Trigonal MgMn5S3Se3 from first principles

MgMn5S3Se3 was derived from MgCd5S3Se3 (P3m1; itself made from CdS by substitution) by replacing Cd by Mn.

The geometry is from PBE (Quantum ESPRESSO, 45 Ry cutoff) under symmetry constraints. Values from the machine-learned potential SevenNet-0 follow a separate relaxation.

Computing times, on virtual CPUs of a shared server
Method | k-points | One run
PBE (Quantum ESPRESSO) | 7×7×1 | 4.5 min on 8 CPUs
SevenNet-0 | n/a | under 1 s on 1 CPU
One run is the wall time to compute the 12-atom cell from scratch, at fixed geometry with those k-points, plus any analysis of its bands, orbitals and charges, which differs between methods.

The formation energy's elemental references include antiferromagnetic fcc Mn and the S8 molecule. The spins were started parallel, and another order may lie lower.

Band gap (eV): PBE gives 0.11
Formation energy (eV/atom): PBE gives −0.601, SevenNet-0 gives −0.589
Spin moment per atom (μB): PBE gives 2.08
Volume per atom (Å³): PBE gives 24.32, SevenNet-0 gives 24.48
Bulk modulus (GPa): SevenNet-0 gives 52

The PBE gap is so narrow that the bands may be crossed or inverted. Local-orbital revPBE in the program SIESTA disagrees on the band gap, giving 0.36 eV.

At 0 K, SevenNet-0 finds no imaginary vibration in a supercell of 48 atoms.

The crystal is trigonal (P3m1). Its primitive cell in extended XYZ format, in Å:
12
Lattice="4.1119 0 0 -2.056 3.561 0 0 0 19.9305" pbc="T T T"
Mg 0 2.374 0.024
S 0 2.374 2.498
S 0 2.374 9.116
S 2.056 1.187 19.22
Se 2.056 1.187 5.758
Se 2.056 1.187 12.394
Se 0 2.374 15.885
Mn 2.056 1.187 3.178
Mn 2.056 1.187 9.811
Mn 0 2.374 6.677
Mn 2.056 1.187 16.81
Mn 0 2.374 13.312

Mg has 4 S at 2.47 to 2.48 Å.